ZrVN2 (R-3m)

ZrVN2 was built from ZrTiN2 (R-3m; itself made from TiN by substitution) by replacing Ti by V.

VASP relaxed the cell in r2SCAN, with PBE PAW potentials (N, V_sv, Zr_sv), a 520 eV cutoff, Gaussian smearing of 0.1 eV. A copy was also relaxed with PBEsol (Quantum ESPRESSO) and the machine-learned potential PET-OMat-S.

Computing times, on virtual CPUs of a shared Intel Xeon server
Method | k-points | One run
r2SCAN (VASP) | 14×14×14 | not given
r2SCAN (GPAW) | 14×14×14 | 7.7 min on 8 CPUs
PBEsol (Quantum ESPRESSO) | 14×14×14 | not given
rSCAN (GPAW) | 14×14×14 | 15 min on 4 CPUs
PET-OMat-S | n/a | under 1 s on 1 CPU
One run is the wall time to compute the 4-atom cell from scratch, at fixed geometry with those k-points, plus any analysis of its bands, orbitals and charges, which differs between methods.

A machine-learned potential finds that this structure, once disturbed, distorts and gains at least 6 meV per atom. The Fermi velocity is from interpolated bands, which at times puts it 10 to 20% too low. The density of states is a broadened average over interpolated bands, and can be 20% or more from the value at the Fermi level itself.

The crystal is trigonal (R-3m). Its primitive cell in fractional coordinates:
a, b, c = 3.12, 3.12, 5.241 Å; α, β, γ = 90°, 107.32°, 120°
N 0.4887 0.7444 0.2331
N 0.5113 0.2556 0.7669
V 0 0 0
Zr 0 0.5 0.5

At 0 K, PBEsol finds no imaginary vibration at the zone centre, though PET-OMat-S finds it unstable, with imaginary vibration in a supercell of 32 atoms (down to 132i cm⁻¹).

Formation energy (eV/atom): r2SCAN gives −1.519, PBEsol gives −1.516, PET-OMat-S gives −1.349
Volume per atom (Å³): r2SCAN gives 10.37, PBEsol gives 10.09, PET-OMat-S gives 10.54
Bulk modulus (GPa): PET-OMat-S gives 225
Density of states at E_F (states/eV per atom): r2SCAN gives 0.49, PBEsol gives 0.48
Highest phonon at Γ (cm⁻¹): PBEsol gives 575, PET-OMat-S gives 561
Mean Fermi velocity (10⁵ m/s): r2SCAN gives 4.3, PBEsol gives 4.5

It has no band gap in r2SCAN, and the states at the Fermi level are mainly V d.